CsKCd2Sb2 (P-3m1)

The starting structure is a calculated one from the Alexandria database (agm004743960).

How was it computed?
We optimised the atoms and lattice with plane-wave r2SCAN in our DFT code, keeping the symmetry. For comparison we relaxed it with the hybrid HSE06 (our DFT code), PBEsol (our DFT code) and r2SCAN+SOC (our DFT code).

Computing times, on virtual CPUs of a shared AMD EPYC server
Method | k-points | One run
r2SCAN (our DFT code) | 6×6×2 | 26 s on 1 CPU
r2SCAN (VASP) | 6×6×2 | not given
PBEsol (our DFT code) | 6×6×2 | 17 s on 1 CPU
r2SCAN+SOC (our DFT code) | 6×6×2 | 48 s on 1 CPU
TASK (VASP) | 6×6×2 | not given
HSE06 (our DFT code) | 6×6×2 | 58 s on 2 CPUs
HISS (our DFT code) | 5×5×2 | 49 s on 2 CPUs
One run is the wall time to compute the 6-atom cell from scratch, at fixed geometry with those k-points, plus any analysis of its bands, orbitals and charges, which differs between methods. Semilocal runs correct the energies, forces and stresses of HISS (our DFT code) for a coarse k-mesh, and a single run's time leaves them out.

Where are the atoms?
The crystal is trigonal, P-3m1 (No. 164), with a = 4.851 Å, c = 11.083 Å. Its sites are K 1b (0, 0, 1/2); Cd 2d (1/3, 2/3, 0.2751); Sb 2d (2/3, 1/3, 0.2672); Cs 1a (0, 0, 0).

What does the calculation predict?
Band gap (eV): r2SCAN gives 0.48, HSE06 gives 0.69, PBEsol gives 0.12, r2SCAN+SOC gives 0.29
Formation energy (eV/atom): r2SCAN gives −0.522, HSE06 gives −0.476, PBEsol gives −0.373, r2SCAN+SOC gives −0.523
Volume per atom (Å³): r2SCAN gives 37.64, HSE06 gives 38.10, PBEsol gives 36.30, r2SCAN+SOC gives 37.60
Bulk modulus (GPa): PBEsol gives 23
Harmonic-mean electron mass (m_e): r2SCAN gives 0.043
Harmonic-mean hole mass (m_e): r2SCAN gives 0.08
Shear modulus (GPa): PBEsol gives 15
Debye temperature from elasticity (K): PBEsol gives 176
Highest TO phonon at Γ (cm⁻¹): PBEsol gives 165

In r2SCAN the gap is direct; the valence edge is mainly Sb p; the conduction edge is mainly Sb s and Cd s. The hybrid HISS in our DFT code disagrees on the band gap, giving 0.99 eV.

What is known of its stability?
At 0 K, PBEsol finds no imaginary vibration at the zone centre.